Relaxed structures: InB5As2Sb4

In InB5As2Sb4, every As atom was replaced by N or P. Each began in the structure of InB5As2Sb4, and the atoms and the lattice relaxed within its symmetry.

InB5As2Sb4 (P3m1), relaxed in PBEsol (VASP):
{"group": "P3m1", "cell": {"a": 3.714, "c": 18.701}, "sites": [["As", "1b", "1/3", "2/3", 0.428], ["As", "1b", "1/3", "2/3", 0.961], ["B", "1a", 0, 0, 0.9941], ["B", "1b", "1/3", "2/3", 0.3183], ["B", "1b", "1/3", "2/3", 0.8505], ["B", "1c", "2/3", "1/3", 0.1562], ["B", "1c", "2/3", "1/3", 0.6892], ["In", "1a", 0, 0, 0.4996], ["Sb", "1a", 0, 0, 0.1158], ["Sb", "1a", 0, 0, 0.6492], ["Sb", "1c", "2/3", "1/3", 0.2774], ["Sb", "1c", "2/3", "1/3", 0.8108]]}

InB5N2Sb4 (P3m1), unstable to distortion according to a learned potential, relaxed in PBEsol (VASP):
{"group": "P3m1", "cell": {"a": 3.563, "c": 17.359}, "sites": [["B", "1a", 0, 0, 0.982], ["B", "1b", "1/3", "2/3", 0.3421], ["B", "1b", "1/3", "2/3", 0.8682], ["B", "1c", "2/3", "1/3", 0.158], ["B", "1c", "2/3", "1/3", 0.6858], ["In", "1a", 0, 0, 0.4752], ["N", "1b", "1/3", "2/3", 0.4296], ["N", "1b", "1/3", "2/3", 0.9554], ["Sb", "1a", 0, 0, 0.1114], ["Sb", "1a", 0, 0, 0.6391], ["Sb", "1c", "2/3", "1/3", 0.2874], ["Sb", "1c", "2/3", "1/3", 0.8158]]}

InB5P2Sb4 (P3m1), relaxed in PBEsol (VASP):
{"group": "P3m1", "cell": {"a": 3.68, "c": 18.332}, "sites": [["B", "1a", 0, 0, 0.9908], ["B", "1b", "1/3", "2/3", 0.3233], ["B", "1b", "1/3", "2/3", 0.8538], ["B", "1c", "2/3", "1/3", 0.1569], ["B", "1c", "2/3", "1/3", 0.6883], ["In", "1a", 0, 0, 0.494], ["P", "1b", "1/3", "2/3", 0.4288], ["P", "1b", "1/3", "2/3", 0.9598], ["Sb", "1a", 0, 0, 0.1152], ["Sb", "1a", 0, 0, 0.6467], ["Sb", "1c", "2/3", "1/3", 0.2803], ["Sb", "1c", "2/3", "1/3", 0.8121]]}

InB5P2Sb4 (P3m1), held on the lattice of InB5As2Sb4, relaxed in r2SCAN (VASP):
{"group": "P3m1", "cell": {"a": 3.745, "c": 18.713}, "sites": [["B", "1a", 0, 0, 0.9921], ["B", "1b", "1/3", "2/3", 0.3236], ["B", "1b", "1/3", "2/3", 0.854], ["B", "1c", "2/3", "1/3", 0.1576], ["B", "1c", "2/3", "1/3", 0.6882], ["In", "1a", 0, 0, 0.4918], ["P", "1b", "1/3", "2/3", 0.4289], ["P", "1b", "1/3", "2/3", 0.959], ["Sb", "1a", 0, 0, 0.1161], ["Sb", "1a", 0, 0, 0.6461], ["Sb", "1c", "2/3", "1/3", 0.281], ["Sb", "1c", "2/3", "1/3", 0.8117]]}

InB5P2Sb4 (P3m1), held on the lattice of InB5As2Sb4, relaxed in PBEsol (VASP):
{"group": "P3m1", "cell": {"a": 3.714, "c": 18.701}, "sites": [["B", "1a", 0, 0, 0.9914], ["B", "1b", "1/3", "2/3", 0.3234], ["B", "1b", "1/3", "2/3", 0.8543], ["B", "1c", "2/3", "1/3", 0.1573], ["B", "1c", "2/3", "1/3", 0.6888], ["In", "1a", 0, 0, 0.4929], ["P", "1b", "1/3", "2/3", 0.4283], ["P", "1b", "1/3", "2/3", 0.9594], ["Sb", "1a", 0, 0, 0.1153], ["Sb", "1a", 0, 0, 0.6468], ["Sb", "1c", "2/3", "1/3", 0.2802], ["Sb", "1c", "2/3", "1/3", 0.8121]]}
